Relaxed structures: C6H8N2O2

Biaxial strain was applied to C6H8N2O2 in the (001) plane. Positive strain is tensile. The atoms and the rest of the lattice relaxed, so that the only stress is the imposed one.

C6H8N2O2 (P21/c), -1.2% biaxial strain in the (001) plane, relaxed in r2SCAN+D3(BJ):
{"group": "P2_1/c", "cell": {"a": 3.912, "b": 8.783, "c": 8.948, "beta": 101.96}, "sites": [["C", "4e", 0.3199, 0.5935, 0.8932], ["C", "4e", 0.3404, 0.1832, 0.9798], ["C", "4e", 0.4244, 0.1529, 0.4934], ["H", "4e", 0.0668, 0.1631, 0.9827], ["H", "4e", 0.1662, 0.6656, 0.8064], ["H", "4e", 0.38, 0.1395, 0.8704], ["H", "4e", 0.4961, 0.6216, 0.4269], ["N", "4e", 0.2401, 0.057, 0.3852], ["O", "4e", 0.0048, 0.6089, 0.2212]]}

C6H8N2O2 (P21/c), -1.2% biaxial strain in the (001) plane, relaxed in r2SCAN+D4:
{"group": "P2_1/c", "cell": {"a": 3.915, "b": 8.792, "c": 8.998, "beta": 102.09}, "sites": [["C", "4e", 0.3199, 0.5932, 0.8934], ["C", "4e", 0.3411, 0.1835, 0.9803], ["C", "4e", 0.4247, 0.1528, 0.4935], ["H", "4e", 0.0679, 0.1632, 0.9835], ["H", "4e", 0.1664, 0.665, 0.8068], ["H", "4e", 0.3795, 0.1398, 0.8713], ["H", "4e", 0.4942, 0.622, 0.4269], ["N", "4e", 0.2404, 0.0572, 0.3856], ["O", "4e", 0.0043, 0.6092, 0.2204]]}

C6H8N2O2 (P21/c), -1.2% biaxial strain in the (001) plane, relaxed in HSE06+D3(BJ):
{"group": "P2_1/c", "cell": {"a": 4.02, "b": 8.794, "c": 9.019, "beta": 103.35}, "sites": [["C", "4e", 0.3177, 0.5917, 0.8934], ["C", "4e", 0.3488, 0.1841, 0.9824], ["C", "4e", 0.4285, 0.1521, 0.4939], ["H", "4e", 0.0859, 0.1634, 0.9898], ["H", "4e", 0.1633, 0.6631, 0.8064], ["H", "4e", 0.3742, 0.1401, 0.8724], ["H", "4e", 0.4801, 0.6234, 0.4259], ["N", "4e", 0.2423, 0.0581, 0.3861], ["O", "4e", 0.0006, 0.1107, 0.2811]]}

C6H8N2O2 (P21/c), +1.2% biaxial strain in the (001) plane, relaxed in rVV10:
{"group": "P2_1/c", "cell": {"a": 4.041, "b": 9.025, "c": 8.634, "beta": 101.61}, "sites": [["C", "4e", 0.308, 0.5902, 0.8926], ["C", "4e", 0.3772, 0.1861, 0.9783], ["C", "4e", 0.4432, 0.1519, 0.4923], ["H", "4e", 0.1202, 0.1599, 0.9937], ["H", "4e", 0.1457, 0.6592, 0.8052], ["H", "4e", 0.3977, 0.1466, 0.8601], ["H", "4e", 0.4424, 0.6267, 0.4315], ["N", "4e", 0.2461, 0.0591, 0.3835], ["O", "4e", 0.0035, 0.1131, 0.275]]}

C6H8N2O2 (P21/c), +1.2% biaxial strain in the (001) plane, relaxed in HSE06+D3(BJ):
{"group": "P2_1/c", "cell": {"a": 4.117, "b": 9.007, "c": 8.765, "beta": 103.25}, "sites": [["C", "4e", 0.3084, 0.588, 0.8935], ["C", "4e", 0.3794, 0.1889, 0.9803], ["C", "4e", 0.4439, 0.1499, 0.4928], ["H", "4e", 0.1296, 0.1636, 0.9953], ["H", "4e", 0.1472, 0.6563, 0.8064], ["H", "4e", 0.393, 0.1492, 0.8643], ["H", "4e", 0.4394, 0.6306, 0.4303], ["N", "4e", 0.2481, 0.0595, 0.3851], ["O", "4e", 0.0119, 0.1133, 0.2791]]}

C6H8N2O2 (P21/c), +2.4% biaxial strain in the (001) plane, relaxed in rVV10:
{"group": "P2_1/c", "cell": {"a": 4.089, "b": 9.132, "c": 8.525, "beta": 101.78}, "sites": [["C", "4e", 0.3056, 0.5888, 0.8923], ["C", "4e", 0.3815, 0.1893, 0.9788], ["C", "4e", 0.4455, 0.1503, 0.4926], ["H", "4e", 0.1299, 0.1629, 0.9976], ["H", "4e", 0.1416, 0.6566, 0.8047], ["H", "4e", 0.3953, 0.1507, 0.8581], ["H", "4e", 0.4353, 0.6306, 0.4316], ["N", "4e", 0.2458, 0.059, 0.3836], ["O", "4e", 0.003, 0.1128, 0.2751]]}

C6H8N2O2 (P21/c), +2.4% biaxial strain in the (001) plane, relaxed in HSE06+D3(BJ):
{"group": "P2_1/c", "cell": {"a": 4.165, "b": 9.114, "c": 8.66, "beta": 103.39}, "sites": [["C", "4e", 0.306, 0.5866, 0.8933], ["C", "4e", 0.3849, 0.1921, 0.9808], ["C", "4e", 0.4467, 0.1484, 0.493], ["H", "4e", 0.1403, 0.1664, 0.9986], ["H", "4e", 0.1431, 0.6536, 0.8058], ["H", "4e", 0.3934, 0.1531, 0.8627], ["H", "4e", 0.4317, 0.6346, 0.4301], ["N", "4e", 0.2485, 0.0594, 0.385], ["O", "4e", 0.0128, 0.1131, 0.279]]}

C6H8N2O2 (P21/c), +2.4% biaxial strain in the (001) plane, other dimensions held, relaxed in HSE06+D3(BJ):
{"group": "P2_1/c", "cell": {"a": 4.169, "b": 9.114, "c": 8.924, "beta": 103.62}, "sites": [["C", "4e", 0.3078, 0.5854, 0.8941], ["C", "4e", 0.3884, 0.1917, 0.9836], ["C", "4e", 0.4485, 0.1486, 0.4942], ["H", "4e", 0.1436, 0.166, 0.0003], ["H", "4e", 0.1461, 0.6514, 0.8073], ["H", "4e", 0.3978, 0.152, 0.8694], ["H", "4e", 0.4281, 0.6351, 0.4287], ["N", "4e", 0.252, 0.0608, 0.3869], ["O", "4e", 0.0198, 0.1157, 0.2826]]}
